Tetragonal Fe3Co3Pb2C2 from first principles

Fe3Co3Pb2C2 was derived from Fe3Co3Pb2C2 (Pmmm; itself made from Fe3SnC by substitution) by rearranging the Fe and Co atoms into a pattern of space group P-4m2.

How was it computed?
Structure relaxed by PBEsol in the program Quantum ESPRESSO. Also run on that structure: r2SCAN (VASP). Relaxed separately: the machine-learned potential PET-OMat-S.

Computing times, on virtual CPUs of a shared Intel Xeon server
Method | k-points | One run
PBEsol (Quantum ESPRESSO) | 8×8×4 | 7.7 min on 8 CPUs
r2SCAN (VASP) | 8×8×4 | not given
PET-OMat-S | n/a | under 1 s on 1 CPU
One run is the wall time to compute the 10-atom cell from scratch, at fixed geometry with those k-points, plus any analysis of its bands, orbitals and charges, which differs between methods.

The formation energy's elemental references include diamond-cubic C. The density of states is a broadened average over interpolated bands, and can be 20% or more from the value at the Fermi level itself. The spins were started parallel, and another order may lie lower.

Where are the atoms?
Tetragonal, P-4m2 (No. 115), with a = 3.832 Å, c = 7.688 Å
C 2f (1/2, 1/2, 1/4)
Fe 1c (1/2, 1/2, 1/2), 2g (0, 1/2, 0.251)
Co 1b (1/2, 1/2, 0), 2g (1/2, 0, 0.248)
Pb 1d (0, 0, 1/2), 1a (0, 0, 0)

What is known of its stability?
At 0 K, PET-OMat-S finds no imaginary vibration in a supercell of 40 atoms. In PBEsol it is unstable against its elements.

What does the calculation predict?
Formation energy (eV/atom): PBEsol gives 0.220, PET-OMat-S gives 0.259
Spin moment per atom (μB): PBEsol gives 0.22, r2SCAN gives 0.83
Volume per atom (Å³): PBEsol gives 11.29, PET-OMat-S gives 11.89
Bulk modulus (GPa): PET-OMat-S gives 124
Density of states at E_F (states/eV per atom): PBEsol gives 0.90, r2SCAN gives 0.59

It has no band gap in PBEsol, and the states at the Fermi level are mainly Fe d and Co d. Local-orbital LDA in the program CP2K has no result, as it didn't converge within the allowed steps.